Relaxed structures: NbSn2SSe5

Hydrostatic pressure was applied to NbSn2SSe5. The atoms and the lattice relaxed at each pressure.

NbSn2SSe5 (P3m1), relaxed in r2SCAN+D3(BJ) (VASP):
{"group": "P3m1", "cell": {"a": 3.694, "c": 18.429}, "sites": [["Nb", "1a", 0, 0, 0.6629], ["S", "1b", "1/3", "2/3", 0.4224], ["Se", "1b", "1/3", "2/3", 0.0844], ["Se", "1b", "1/3", "2/3", 0.7474], ["Se", "1c", "2/3", "1/3", 0.2557], ["Se", "1c", "2/3", "1/3", 0.5786], ["Se", "1c", "2/3", "1/3", 0.9088], ["Sn", "1a", 0, 0, 0.3431], ["Sn", "1a", 0, 0, 0.9966]]}

NbSn2SSe5 (P3m1), at 1.5 GPa, relaxed in r2SCAN+D3(BJ) (VASP):
{"group": "P3m1", "cell": {"a": 3.671, "c": 17.905}, "sites": [["Nb", "1a", 0, 0, 0.6628], ["S", "1b", "1/3", "2/3", 0.4244], ["Se", "1b", "1/3", "2/3", 0.0876], ["Se", "1b", "1/3", "2/3", 0.7498], ["Se", "1c", "2/3", "1/3", 0.2527], ["Se", "1c", "2/3", "1/3", 0.5759], ["Se", "1c", "2/3", "1/3", 0.9068], ["Sn", "1a", 0, 0, 0.3428], ["Sn", "1a", 0, 0, 0.9972]]}

NbSn2SSe5 (P3m1), at 1.5 GPa, relaxed in rev-vdW-DF2 (VASP):
{"group": "P3m1", "cell": {"a": 3.684, "c": 17.737}, "sites": [["Nb", "1a", 0, 0, 0.6625], ["S", "1b", "1/3", "2/3", 0.4274], ["Se", "1b", "1/3", "2/3", 0.0902], ["Se", "1b", "1/3", "2/3", 0.7513], ["Se", "1c", "2/3", "1/3", 0.2505], ["Se", "1c", "2/3", "1/3", 0.574], ["Se", "1c", "2/3", "1/3", 0.9039], ["Sn", "1a", 0, 0, 0.3433], ["Sn", "1a", 0, 0, 0.997]]}

NbSn2SSe5 (P3m1), at 3 GPa, relaxed in r2SCAN+D3(BJ) (VASP):
{"group": "P3m1", "cell": {"a": 3.651, "c": 17.563}, "sites": [["Nb", "1a", 0, 0, 0.6627], ["S", "1b", "1/3", "2/3", 0.4258], ["Se", "1b", "1/3", "2/3", 0.0896], ["Se", "1b", "1/3", "2/3", 0.7516], ["Se", "1c", "2/3", "1/3", 0.2508], ["Se", "1c", "2/3", "1/3", 0.5741], ["Se", "1c", "2/3", "1/3", 0.9053], ["Sn", "1a", 0, 0, 0.3426], ["Sn", "1a", 0, 0, 0.9975]]}

NbSn2SSe5 (P3m1), at 3 GPa, relaxed in rev-vdW-DF2 (VASP):
{"group": "P3m1", "cell": {"a": 3.662, "c": 17.419}, "sites": [["Nb", "1a", 0, 0, 0.6625], ["S", "1b", "1/3", "2/3", 0.4286], ["Se", "1b", "1/3", "2/3", 0.0923], ["Se", "1b", "1/3", "2/3", 0.753], ["Se", "1c", "2/3", "1/3", 0.2484], ["Se", "1c", "2/3", "1/3", 0.5721], ["Se", "1c", "2/3", "1/3", 0.9025], ["Sn", "1a", 0, 0, 0.343], ["Sn", "1a", 0, 0, 0.9974]]}

NbSn2SSe5 (P3m1), at 6 GPa, relaxed in r2SCAN+D3(BJ) (VASP):
{"group": "P3m1", "cell": {"a": 3.614, "c": 17.102}, "sites": [["Nb", "1a", 0, 0, 0.6626], ["S", "1b", "1/3", "2/3", 0.4279], ["Se", "1b", "1/3", "2/3", 0.0924], ["Se", "1b", "1/3", "2/3", 0.754], ["Se", "1c", "2/3", "1/3", 0.2482], ["Se", "1c", "2/3", "1/3", 0.5714], ["Se", "1c", "2/3", "1/3", 0.9032], ["Sn", "1a", 0, 0, 0.3425], ["Sn", "1a", 0, 0, 0.9978]]}

NbSn2SSe5 (P3m1), at 6 GPa, relaxed in rev-vdW-DF2 (VASP):
{"group": "P3m1", "cell": {"a": 3.623, "c": 16.997}, "sites": [["Nb", "1a", 0, 0, 0.6624], ["S", "1b", "1/3", "2/3", 0.4304], ["Se", "1b", "1/3", "2/3", 0.0953], ["Se", "1b", "1/3", "2/3", 0.7554], ["Se", "1c", "2/3", "1/3", 0.2457], ["Se", "1c", "2/3", "1/3", 0.5696], ["Se", "1c", "2/3", "1/3", 0.9007], ["Sn", "1a", 0, 0, 0.3427], ["Sn", "1a", 0, 0, 0.9979]]}
